Relaxed structures: Ge3Si2C3

In Ge3Si2C3, every Ge atom was replaced by Sn or Pb. Each began in the structure of Ge3Si2C3, and the atoms and the lattice relaxed within its symmetry.

Ge3Si2C3 (Fmm2), relaxed in PBEsol (GPAW):
{"group": "Fmm2", "cell": {"a": 6.708, "b": 6.797, "c": 9.415}, "sites": [["C", "4a", 0, 0, 0.9907], ["C", "8b", 0.25, 0.25, 0.2571], ["Ge", "4a", 0, 0, 0.4947], ["Ge", "8d", 0.2203, 0, 0.1361], ["Si", "8c", 0, 0.2186, 0.8641]]}

Ge3Si2C3 (Fmm2), relaxed in OFR2 (VASP):
{"group": "Fmm2", "cell": {"a": 6.706, "b": 6.787, "c": 9.428}, "sites": [["C", "4a", 0, 0, 0.991], ["C", "8b", 0.25, 0.25, 0.2568], ["Ge", "4a", 0, 0, 0.495], ["Ge", "8d", 0.2214, 0, 0.1354], ["Si", "8c", 0, 0.2201, 0.8648]]}

Ge3Si2C3 (Fmm2), relaxed in vdW-DF2 (SIESTA):
{"group": "Fmm2", "cell": {"a": 6.923, "b": 7.034, "c": 9.786}, "sites": [["C", "4a", 0, 0, 0.9883], ["C", "8b", 0.25, 0.25, 0.2584], ["Ge", "4a", 0, 0, 0.4943], ["Ge", "8d", 0.2228, 0, 0.1344], ["Si", "8c", 0, 0.2209, 0.8658]]}

Sn3Si2C3 (Fmm2), unstable to distortion according to a learned potential, relaxed in OFR2 (VASP):
{"group": "Fmm2", "cell": {"a": 6.437, "b": 7.401, "c": 11.477}, "sites": [["C", "4a", 0, 0, 0.9393], ["C", "8b", 0.25, 0.25, 0.2706], ["Si", "8c", 0, 0.2145, 0.8577], ["Sn", "4a", 0, 0, 0.4828], ["Sn", "8d", 0.2124, 0, 0.1607]]}

Pb3Si2C3 (Fmm2), unstable to distortion according to a learned potential, relaxed in OFR2 (VASP):
{"group": "Fmm2", "cell": {"a": 6.235, "b": 7.585, "c": 13.047}, "sites": [["C", "4a", 0, 0, 0.9322], ["C", "8b", 0.25, 0.25, 0.282], ["Pb", "4a", 0, 0, 0.463], ["Pb", "8d", 0.2372, 0, 0.1674], ["Si", "8c", 0, 0.1981, 0.853]]}

Pb3Si2C3 (Fmm2), unstable to distortion according to a learned potential, relaxed in vdW-DF2 (SIESTA):
{"group": "Fmm2", "cell": {"a": 6.443, "b": 7.899, "c": 14.445}, "sites": [["C", "4a", 0, 0, 0.9189], ["C", "8b", 0.25, 0.25, 0.2873], ["Pb", "4a", 0, 0, 0.4654], ["Pb", "8d", 0.2401, 0, 0.1714], ["Si", "8c", 0, 0.1977, 0.8491]]}

Sn3Si2C3 (Fmm2), held on the lattice of Ge3Si2C3, relaxed in PBEsol (GPAW):
{"group": "Fmm2", "cell": {"a": 6.707, "b": 6.797, "c": 9.417}, "sites": [["C", "4a", 0, 0, 0.9747], ["C", "8b", 0.25, 0.25, 0.2702], ["Si", "8c", 0, 0.2061, 0.8575], ["Sn", "4a", 0, 0, 0.4827], ["Sn", "8d", 0.2081, 0, 0.1436]]}

Sn3Si2C3 (Fmm2), held on the lattice of Ge3Si2C3, relaxed in OFR2 (VASP):
{"group": "Fmm2", "cell": {"a": 6.707, "b": 6.787, "c": 9.428}, "sites": [["C", "4a", 0, 0, 0.9733], ["C", "8b", 0.25, 0.25, 0.2703], ["Si", "8c", 0, 0.2077, 0.8582], ["Sn", "4a", 0, 0, 0.4838], ["Sn", "8d", 0.2077, 0, 0.143]]}

Sn3Si2C3 (Fmm2), held on the lattice of Ge3Si2C3, relaxed in vdW-DF2 (SIESTA):
{"group": "Fmm2", "cell": {"a": 6.922, "b": 7.035, "c": 9.785}, "sites": [["C", "4a", 0, 0, 0.9706], ["C", "8b", 0.25, 0.25, 0.2702], ["Si", "8c", 0, 0.209, 0.8603], ["Sn", "4a", 0, 0, 0.4839], ["Sn", "8d", 0.2091, 0, 0.1423]]}
